Relaxed structures: TlGaTeS

Sheets with different numbers of (0001) layers were taken from layered TlGaTeS, stacked as in the bulk. Indices refer to the conventional cell of the ordered crystal (R3m). Each sheet stands free in vacuum, and its atoms and in-plane lattice relaxed.

TlGaTeS (R3m), relaxed in PBE+D3(BJ) (VASP):
{"group": "R3m", "cell": {"a": 3.967, "c": 24.595}, "sites": [["Ga", "3a", 0, 0, 0.8817], ["S", "3a", 0, 0, 0.179], ["Te", "3a", 0, 0, 0.3924], ["Tl", "3a", 0, 0, 0.9892]]}

A sheet of TlGaTeS (R3m), 1 layer, relaxed in PBE+D3(BJ) (VASP):
4
Lattice="3.957 0 0 -1.9785 3.4268 0 0 0 18.2511" pbc="T T F"
Te 1.978 1.142 6.487
Tl 0 0 8.225
Ga 0 0 10.874
S 1.978 1.142 11.756

A sheet of TlGaTeS (R3m), 2 layers, relaxed in PBE+D3(BJ) (VASP):
8
Lattice="3.9602 0 0 -1.9801 3.4296 0 0 0 26.4498" pbc="T T F"
Te 1.98 1.143 6.47
Tl 0 0 8.21
Ga 0 0 10.858
S 1.98 1.143 11.743
Te 0 2.286 14.715
Tl 1.98 1.143 16.436
Ga 1.98 1.143 19.082
S 0 2.286 19.966

A sheet of TlGaTeS (R3m), 4 layers, relaxed in PBE+D3(BJ) (VASP):
16
Lattice="3.9634 0 0 -1.9817 3.4324 0 0 0 42.8472" pbc="T T F"
Te 1.982 1.144 6.469
Tl 0 0 8.204
Ga 0 0 10.851
S 1.982 1.144 11.737
Te 0 2.288 14.696
Tl 1.982 1.144 16.419
Ga 1.982 1.144 19.065
S 0 2.288 19.95
Te 0 0 22.906
Tl 0 2.288 24.628
Ga 0 2.288 27.273
S 0 0 28.158
Te 1.982 1.144 31.115
Tl 0 0 32.83
Ga 0 0 35.475
S 1.982 1.144 36.36
